Relaxed structures from a DFT study of InP (F-43m) with Si on 6.25% of the In sites (1.2×10²¹ cm⁻³); periodic array of neutral dopants, at the undoped r2SCAN+rVV10 lattice

They can include metastable forms, forms that only their symmetry keeps from distorting, and reference structures, such as a clean host or a free molecule. Many lattices were held, and may come from another functional.

A doped cell (In15SiP16), relaxed in r2SCAN on the undoped crystal's lattice:
{"group": "I-43m", "cell": {"a": 11.771}, "sites": [["In", "6b", 0, 0, 0.5], ["In", "24g", 0.0023, 0.247, 0.753], ["P", "8c", 0.1133, 0.1133, 0.1133], ["P", "24g", 0.1237, 0.3729, 0.3729], ["Si", "2a", 0, 0, 0]]}
